Crystal record: In2CTe (P3m1)

In2CTe was modelled from In2CS (P3m1; itself made from InN by substitution) by replacing S by Te.

We optimised the atoms and lattice with plane-wave PBEsol in VASP, keeping the symmetry. We then ran the hybrid HSE06 (VASP) on the result. For comparison we relaxed it with the machine-learned potential SevenNet-0 and r2SCAN (VASP).

Computing times, on virtual CPUs of a shared server
Method | k-points | One run
PBEsol (VASP) | 8×8×4 | 94 s on 1 CPU
r2SCAN (VASP) | 8×8×4 | 3.3 min on 2 CPUs
HSE06 (VASP) | 5×5×2 | 6.2 min on 2 CPUs
SevenNet-0 | n/a | under 1 s on 1 CPU
One run is the wall time to compute the 4-atom cell from scratch, at fixed geometry with those k-points, plus any analysis of its bands, orbitals and charges, which differs between methods.

Spin-orbit coupling is left out of the properties listed below, though the crystal holds Te. The formation energy's elemental references include diamond-cubic C.

Trigonal, P3m1 (No. 156), with a = 3.942 Å, c = 7.230 Å
C 1b (1/3, 2/3, 0.885)
Te 1a (0, 0, 0.358)
In 1b (1/3, 2/3, 0.584), 1a (0, 0, 0.933)

Property | Method and value
Band gap (eV) | PBEsol gives 0.00, HSE06 gives 0.16, r2SCAN gives 0.00
Formation energy (eV/atom) | PBEsol gives 0.510, SevenNet-0 gives 0.505
Volume per atom (Å³) | PBEsol gives 24.33, SevenNet-0 gives 24.70, r2SCAN gives 24.95
Bulk modulus (GPa) | SevenNet-0 gives 56
Highest TO phonon at Γ (cm⁻¹) | PBEsol gives 498, SevenNet-0 gives 524

It has no band gap in PBEsol.

At 0 K, PBEsol finds no imaginary vibration at the zone centre. In PBEsol it is unstable against its elements.